Hf4ZnAlN2 (P-6m2)

The starting structure is a calculated one from the Open Quantum Materials Database.

The geometry is from r2SCAN (our DFT code, 500 eV cutoff) under symmetry constraints. Values from PBEsol (our DFT code) and the machine-learned potential PET-OMat-S follow a separate relaxation.

Computing times, on virtual CPUs of a shared AMD EPYC server
Method | k-points | One run
r2SCAN (our DFT code) | 13×13×3 | 70 s on 1 CPU
r2SCAN (VASP) | 13×13×3 | not given
PBEsol (our DFT code) | 13×13×3 | 50 s on 1 CPU
r2SCAN+SOC (our DFT code) | 13×13×3 | 1.7 min on 2 CPUs
MS0 (VASP) | 13×13×3 | not given
HSE06 (our DFT code) | 12×12×3 | 52 s on 8 CPUs
PET-OMat-S | n/a | under 1 s on 1 CPU
One run is the wall time to compute the 8-atom cell from scratch, at fixed geometry with those k-points, plus any analysis of its bands, orbitals and charges, which differs between methods.

The density of states is a broadened average over interpolated bands, and can be 20% or more from the value at the Fermi level itself.

The crystal is hexagonal (P-6m2). Its primitive cell in extended XYZ format, in Å:
8
Lattice="3.2026 0 0 -1.6013 2.7735 0 0 0 14.0097" pbc="T T T"
N 1.601 0.925 3.44
N 1.601 0.925 10.569
Al 0 1.849 7.005
Zn 0 0 0
Hf 0 0 4.728
Hf 0 0 9.282
Hf 0 1.849 2.208
Hf 0 1.849 11.802

Property | r2SCAN | PBEsol | PET-OMat-S
Formation energy (eV/atom) | −1.110 | −1.103 | −1.044
Volume per atom (Å³) | 15.55 | 15.31 | 15.80
Bulk modulus (GPa) | n/a | 160 | 140
Density of states at E_F (states/eV per atom) | 0.29 | 0.30 | n/a
Shear modulus (GPa) | n/a | 106 | 82
Debye temperature from elasticity (K) | n/a | 407 | 361
Highest phonon at Γ (cm⁻¹) | n/a | 551 | 528

It has no band gap in r2SCAN, and the states at the Fermi level are mainly Hf d. It has none in HSE06 either.

At 0 K, PBEsol finds no imaginary vibration at the zone centre.